Relaxed structures: SrTl2As2

In SrTl2As2, a fraction x of the As atoms was replaced by P. Every composition used one cell of 15 atoms with 6 of these sites, and the atoms and the lattice relaxed.

SrTl2As2 (C2/m), relaxed in r2SCAN (VASP):
{"group": "C2/m", "cell": {"a": 7.577, "b": 4.374, "c": 9.478, "beta": 105.43}, "sites": [["As", "4i", 0.237, 0.5, 0.2111], ["Sr", "2a", 0, 0, 0], ["Tl", "4i", 0.0525, 0.5, 0.657]]}

SrTl2As2 (C2/m), relaxed in PBEsol (Quantum ESPRESSO):
{"group": "C2/m", "cell": {"a": 7.527, "b": 4.343, "c": 9.344, "beta": 105.55}, "sites": [["As", "4i", 0.2363, 0.5, 0.2086], ["Sr", "2a", 0, 0, 0], ["Tl", "4i", 0.0527, 0.5, 0.6585]]}

Sr3Tl6As4P2 (P-1), relaxed in PBEsol (Quantum ESPRESSO):
{"group": "P-1", "cell": {"a": 7.436, "b": 7.438, "c": 9.293, "alpha": 97.67, "beta": 97.63, "gamma": 119.97}, "sites": [["As", "2i", 0.0695, 0.4032, 0.2102], ["As", "2i", 0.2623, 0.2643, 0.79], ["P", "2i", 0.4018, 0.0701, 0.2065], ["Sr", "1a", 0, 0, 0], ["Sr", "2i", 0.3369, 0.6735, 0.0009], ["Tl", "2i", 0.1237, 0.7897, 0.3411], ["Tl", "2i", 0.2295, 0.8872, 0.6589], ["Tl", "2i", 0.447, 0.4387, 0.3412]]}

SrTl2AsP (P1), relaxed in PBEsol (Quantum ESPRESSO):
15
Lattice="-0.0011 7.3949 0.0004 -6.4044 3.6984 -0.0012 -2.1329 1.2332 8.9357" pbc="T T T"
P -6.41 8.619 1.847
As -2.131 1.242 1.878
As -4.268 4.931 1.877
Tl -2.078 6.135 3.055
Tl -6.399 6.228 3.058
Tl -4.334 9.824 3.057
Tl -6.344 6.136 5.899
Tl -2.129 6.226 5.899
Tl -4.332 9.826 5.901
As -2.138 3.688 7.048
P -6.4 3.707 7.079
P -4.266 7.396 7.078
Sr -4.268 4.954 8.91
Sr -2.134 8.581 8.919
Sr -6.403 8.652 8.911

Sr3Tl6AsP5 (Cm), relaxed in PBEsol (Quantum ESPRESSO):
{"group": "Cm", "cell": {"a": 7.309, "b": 12.659, "c": 9.218, "beta": 105.31}, "sites": [["As", "2a", 0.4298, 0.5, 0.7885], ["P", "2a", 0.4034, 0, 0.209], ["P", "4b", 0.4028, 0.3341, 0.2091], ["P", "4b", 0.4305, 0.1668, 0.7919], ["Sr", "2a", 0.1643, 0.5, 0.0018], ["Sr", "4b", 0.1691, 0.1682, 0.0027], ["Tl", "2a", 0.1139, 0, 0.3392], ["Tl", "2a", 0.2286, 0, 0.6581], ["Tl", "4b", 0.1127, 0.333, 0.3395], ["Tl", "4b", 0.2149, 0.3288, 0.6584]]}

SrTl2P2 (C2/m), relaxed in r2SCAN (VASP):
{"group": "C2/m", "cell": {"a": 7.331, "b": 4.233, "c": 9.326, "beta": 105.19}, "sites": [["P", "4i", 0.2371, 0.5, 0.2114], ["Sr", "2a", 0, 0, 0], ["Tl", "4i", 0.0528, 0.5, 0.6583]]}

SrTl2P2 (C2/m), relaxed in PBEsol (Quantum ESPRESSO):
{"group": "C2/m", "cell": {"a": 7.266, "b": 4.196, "c": 9.191, "beta": 105.27}, "sites": [["P", "4i", 0.2364, 0.5, 0.2092], ["Sr", "2a", 0, 0, 0], ["Tl", "4i", 0.0533, 0.5, 0.6597]]}
